Tetragonal Fe2SSe from first principles

The starting structure is that of FeSe (P4/nmm), with half of the Se replaced by S in one ordered arrangement.

Method
VASP relaxed the cell in rev-vdW-DF2, with PBE PAW potentials (S, Fe, Se), a 450 eV cutoff, Gaussian smearing of 0.1 eV. That geometry also served for r2SCAN (GPAW).

Computing times, on virtual CPUs of a shared server
Method | k-points | One run
rev-vdW-DF2 (VASP) | 11×11×7 | not given
r2SCAN (GPAW) | 11×11×7 | 1.9 min on 2 CPUs
One run is the wall time to compute the 4-atom cell from scratch, at fixed geometry with those k-points, plus any analysis of its bands, orbitals and charges, which differs between methods.

The density of states is a broadened average over interpolated bands, and can be 20% or more from the value at the Fermi level itself. The properties listed below are for a state with no moment on Fe. The formation energy's elemental references include the S8 molecule. The Fermi velocity is from interpolated bands, which at times puts it 10 to 20% too low.

Structure
The crystal is tetragonal (P4mm). Its primitive cell in POSCAR format:
Fe2SSe
1.0
3.6144 0 0
0 3.6144 0
0 0 5.1982
S Fe Se
1 2 1
Direct
0 0 0.7614
0.5 0 0.9878
0 0.5 0.9878
0.5 0.5 0.263

Properties
Method | Formation energy (eV/atom) | Volume per atom (Å³) | Density of states at E_F (states/eV per atom) | Mean Fermi velocity (10⁵ m/s)
rev-vdW-DF2 | −0.456 | 16.98 | 0.63 | 2.7
r2SCAN | n/a | n/a | 0.57 | 2.9

It has no band gap in rev-vdW-DF2, and the states at the Fermi level are mainly Fe d. LDA in the program GPAW has no result, as it didn't converge within the allowed steps.